Relaxed structures: ScAlO3

A uniaxial stress strained ScAlO3 along [1-100]. Positive strain is tensile. Indices refer to the conventional cell of the ordered crystal (R3c). The atoms and the rest of the lattice relaxed, so that the only stress is the imposed one.

ScAlO3 (R3c), -1% uniaxial strain along [1-100], relaxed in r2SCAN:
{"group": "Cc", "cell": {"a": 8.692, "b": 5.088, "c": 5.27, "beta": 123.47}, "sites": [["Al", "4a", 0.3997, 0.2501, 0.9476], ["O", "4a", 0.1548, 0.1388, 0.7345], ["O", "4a", 0.3594, 0.4343, 0.2354], ["O", "4a", 0.471, 0.0446, 0.7355], ["Sc", "4a", 0.1151, 0.2488, 0.0969]]}

ScAlO3 (R3c), -1% uniaxial strain along [1-100], relaxed in PBEsol:
{"group": "Cc", "cell": {"a": 8.683, "b": 5.085, "c": 5.267, "beta": 123.44}, "sites": [["Al", "4a", 0.3997, 0.2501, 0.9475], ["O", "4a", 0.1545, 0.1371, 0.7348], ["O", "4a", 0.3589, 0.4328, 0.2357], ["O", "4a", 0.4722, 0.0446, 0.7358], ["Sc", "4a", 0.1148, 0.2487, 0.0961]]}

ScAlO3 (R3c), +1% uniaxial strain along [1-100], relaxed in r2SCAN:
{"group": "Cc", "cell": {"a": 8.867, "b": 5.047, "c": 5.276, "beta": 123.94}, "sites": [["Al", "4a", 0.3984, 0.2498, 0.9468], ["O", "4a", 0.1547, 0.1386, 0.7357], ["O", "4a", 0.3596, 0.4338, 0.2346], ["O", "4a", 0.4707, 0.0458, 0.7346], ["Sc", "4a", 0.1167, 0.2513, 0.0982]]}

ScAlO3 (R3c), +1% uniaxial strain along [1-100], relaxed in PBEsol:
{"group": "Cc", "cell": {"a": 8.859, "b": 5.043, "c": 5.273, "beta": 123.94}, "sites": [["Al", "4a", 0.3984, 0.2498, 0.9467], ["O", "4a", 0.1543, 0.137, 0.7359], ["O", "4a", 0.3591, 0.4321, 0.2349], ["O", "4a", 0.4718, 0.046, 0.7349], ["Sc", "4a", 0.1164, 0.2513, 0.0976]]}

ScAlO3 (R3c), +2% uniaxial strain along [1-100], relaxed in r2SCAN:
{"group": "Cc", "cell": {"a": 8.955, "b": 5.026, "c": 5.279, "beta": 124.15}, "sites": [["Al", "4a", 0.3977, 0.2496, 0.9464], ["O", "4a", 0.1547, 0.1385, 0.7364], ["O", "4a", 0.3596, 0.4336, 0.2341], ["O", "4a", 0.4706, 0.0463, 0.7343], ["Sc", "4a", 0.1174, 0.2526, 0.0988]]}

ScAlO3 (R3c), +2% uniaxial strain along [1-100], relaxed in PBEsol:
{"group": "Cc", "cell": {"a": 8.946, "b": 5.022, "c": 5.277, "beta": 124.17}, "sites": [["Al", "4a", 0.3977, 0.2496, 0.9463], ["O", "4a", 0.1542, 0.1369, 0.7366], ["O", "4a", 0.3591, 0.4319, 0.2344], ["O", "4a", 0.4717, 0.0466, 0.7345], ["Sc", "4a", 0.1172, 0.2526, 0.0981]]}

ScAlO3 (R3c), +2% uniaxial strain along [1-100], other dimensions held, relaxed in r2SCAN:
{"group": "Cc", "cell": {"a": 8.955, "b": 5.069, "c": 5.305, "beta": 124.24}, "sites": [["Al", "4a", 0.398, 0.2497, 0.946], ["O", "4a", 0.1547, 0.1377, 0.7368], ["O", "4a", 0.3595, 0.4334, 0.235], ["O", "4a", 0.4713, 0.0461, 0.7352], ["Sc", "4a", 0.1165, 0.2517, 0.097]]}

ScAlO3 (R3c), +2% uniaxial strain along [1-100], other dimensions held, relaxed in PBEsol:
{"group": "Cc", "cell": {"a": 8.946, "b": 5.064, "c": 5.302, "beta": 124.22}, "sites": [["Al", "4a", 0.398, 0.2497, 0.946], ["O", "4a", 0.1542, 0.1361, 0.737], ["O", "4a", 0.359, 0.4316, 0.2353], ["O", "4a", 0.4725, 0.0463, 0.7354], ["Sc", "4a", 0.1163, 0.2517, 0.0964]]}
